Monoclinic Cd3Mg5S5Se3 from first principles

This crystal was derived from Cd3Zn5S5Se3 (Cm; itself made from ZnS by substitution) by replacing Zn by Mg.

PBE: plane-wave DFT (VASP), gave the structure
HSE06@PBE: hybrid DFT (GPAW), at the PBE geometry
PET-MAD-S 1.6: machine-learned potential, relaxed for itself
mBJ: DFT with a model potential (VASP), at the PBE geometry

Computing times, on virtual CPUs of a shared server
Method | k-points | One run
PBE (VASP) | 6×4×6 | not given
mBJ (VASP) | 6×4×6 | not given
HSE06@PBE (GPAW) | 3×2×3 | 13 min on 6 CPUs
PET-MAD-S 1.6 | n/a | under 1 s on 1 CPU
One run is the wall time to compute the 16-atom cell from scratch, at fixed geometry with those k-points, plus any analysis of its bands, orbitals and charges, which differs between methods.

The formation energy's elemental references include the S8 molecule.

Band gap (eV): PBE gives 1.84, HSE06@PBE gives 2.73, mBJ gives 3.08
Formation energy (eV/atom): PBE gives −1.082, PET-MAD-S 1.6 gives −1.302
Volume per atom (Å³): PBE gives 25.50, PET-MAD-S 1.6 gives 24.94
Bulk modulus (GPa): PET-MAD-S 1.6 gives 55
Harmonic-mean electron mass (m_e): PBE gives 0.197, mBJ gives 0.296

In PBE the gap is direct; the valence edge is mainly Se p.

At 0 K, PET-MAD-S 1.6 finds no imaginary vibration in a supercell of 32 atoms.

Monoclinic, Cm (No. 8), with a = 27.991 Å, b = 4.176 Å, c = 7.225 Å, β = 104.9°
S 2a (0.2811, 0, 0.958), 2a (0.3996, 0, 0.734), 2a (0.7837, 0, 0.439), 2a (0.5281, 0, 0.199), 2a (0.6598, 0, 0.986)
Mg 2a (0.0017, 0, 0.326), 2a (0.3724, 0, 0.035), 2a (0.8745, 0, 0.546), 2a (0.7521, 0, 0.085), 2a (0.1291, 0, 0.812)
Se 2a (0.9058, 0, 0.238), 2a (0.1565, 0, 0.498), 2a (0.0330, 0, 0.696)
Cd 2a (0.4947, 0, 0.834), 2a (0.2549, 0, 0.587), 2a (0.6232, 0, 0.278)